Relaxed structures: NbTaAl6

Biaxial strain was applied to NbTaAl6 in the (001) plane. Positive strain is tensile. Indices refer to the conventional cell of the ordered crystal (C2/m). On the tetragonal axes of the simpler crystal in which Nb and Ta aren't told apart, (001) is of the type {101}. The atoms and the rest of the lattice relaxed, so that the only stress is the imposed one.

NbTaAl6 (C2/m), -2% biaxial strain in the (001) plane, relaxed in PBE (GPAW):
{"group": "C2/m", "cell": {"a": 9.239, "b": 3.779, "c": 7.769, "beta": 113.55}, "sites": [["Al", "4i", 0.0005, 0.5, 0.2511], ["Al", "4i", 0.2496, 0.5, 0.1241], ["Al", "4i", 0.2499, 0.5, 0.6248], ["Nb", "2c", 0, 0, 0.5], ["Ta", "2a", 0, 0, 0]]}

NbTaAl6 (C2/m), -1% biaxial strain in the (001) plane, relaxed in PBE (GPAW):
{"group": "C2/m", "cell": {"a": 9.333, "b": 3.818, "c": 7.74, "beta": 113.86}, "sites": [["Al", "4i", 0.0004, 0.5, 0.251], ["Al", "4i", 0.2497, 0.5, 0.1243], ["Al", "4i", 0.2499, 0, 0.3748], ["Nb", "2c", 0, 0, 0.5], ["Ta", "2a", 0, 0, 0]]}

NbTaAl6 (C2/m), +1% biaxial strain in the (001) plane, relaxed in PBE (GPAW):
{"group": "C2/m", "cell": {"a": 9.522, "b": 3.895, "c": 7.688, "beta": 114.42}, "sites": [["Al", "4i", 0.0003, 0.5, 0.2508], ["Al", "4i", 0.2495, 0, 0.3741], ["Al", "4i", 0.2499, 0.5, 0.1248], ["Nb", "2c", 0, 0, 0.5], ["Ta", "2a", 0, 0, 0]]}

NbTaAl6 (C2/m), +2% biaxial strain in the (001) plane, relaxed in PBE (GPAW):
{"group": "C2/m", "cell": {"a": 9.616, "b": 3.934, "c": 7.662, "beta": 114.66}, "sites": [["Al", "4i", 0.0002, 0.5, 0.2508], ["Al", "4i", 0.2492, 0, 0.3737], ["Al", "4i", 0.25, 0, 0.8748], ["Nb", "2c", 0, 0, 0.5], ["Ta", "2a", 0, 0, 0]]}

NbTaAl6 (C2/m), +2% biaxial strain in the (001) plane, other dimensions held, relaxed in PBE (GPAW):
{"group": "C2/m", "cell": {"a": 9.616, "b": 3.934, "c": 7.739, "beta": 114.57}, "sites": [["Al", "4i", 0.0003, 0.5, 0.2507], ["Al", "4i", 0.2494, 0, 0.3739], ["Al", "4i", 0.2499, 0.5, 0.125], ["Nb", "2c", 0, 0, 0.5], ["Ta", "2a", 0, 0, 0]]}
